Ti4C (I41/amd)

This crystal was modelled from V4C (I41/amd) by replacing V by Ti.

Method
r2SCAN: meta-GGA DFT (our DFT code), gave the structure
HSE06: hybrid DFT (our DFT code), relaxed for itself
PBEsol: plane-wave DFT (our DFT code), relaxed for itself

Computing times, on virtual CPUs of a shared AMD EPYC server
Method | k-points | One run
r2SCAN (our DFT code) | 7×7×7 | 57 s on 1 CPU
r2SCAN (VASP) | 7×7×7 | not given
PBEsol (our DFT code) | 7×7×7 | 26 s on 1 CPU
r2SCAN (our DFT code, second run) | 7×7×7 | 35 s on 1 CPU
HSE06 (our DFT code) | 7×7×7 | 41 s on 8 CPUs
HSE03+SOC (our DFT code) | 7×7×7 | 3 min on 16 CPUs
One run is the wall time to compute the 10-atom cell from scratch, at fixed geometry with those k-points, plus any analysis of its bands, orbitals and charges, which differs between methods.

The formation energy's elemental references include diamond-cubic C. HSE06 tends to make a metal's bands too wide and its moments too large, so a GGA is often nearer to measurement. The density of states is a broadened average over interpolated bands, and can be 20% or more from the value at the Fermi level itself.

Structure
The crystal is tetragonal (I41/amd). Its primitive cell in JSON:
{"lattice_angstrom": [[-3.4823, 3.4823, 2.955], [3.4823, -3.4823, 2.955], [3.4823, 3.4823, -2.955]], "species": ["C", "C", "Ti", "Ti", "Ti", "Ti", "Ti", "Ti", "Ti", "Ti"], "fractional": [[0.75, 0.25, 0.5], [0.0, 0.0, 0.0], [0.1374, 0.3351, 0.8023], [0.6126, 0.9149, 0.6977], [0.0851, 0.7828, 0.6977], [0.6649, 0.4672, 0.8023], [0.5328, 0.3351, 0.1977], [0.2172, 0.9149, 0.3023], [0.0851, 0.3874, 0.3023], [0.6649, 0.8626, 0.1977]]}

Properties
Property | Method and value
Formation energy (eV/atom) | r2SCAN gives −0.328, HSE06 gives −0.306, PBEsol gives −0.301
Volume per atom (Å³) | r2SCAN gives 14.33, HSE06 gives 14.20, PBEsol gives 13.96
Bulk modulus (GPa) | PBEsol gives 155
Density of states at E_F (states/eV per atom) | r2SCAN gives 1.04, HSE06 gives 0.63, PBEsol gives 1.13

It has no band gap in r2SCAN, and the states at the Fermi level are mainly Ti d. It has none in HSE06 or HSE03+SOC either.

Stability
At 0 K, PBEsol finds no imaginary vibration in a supercell of 80 atoms.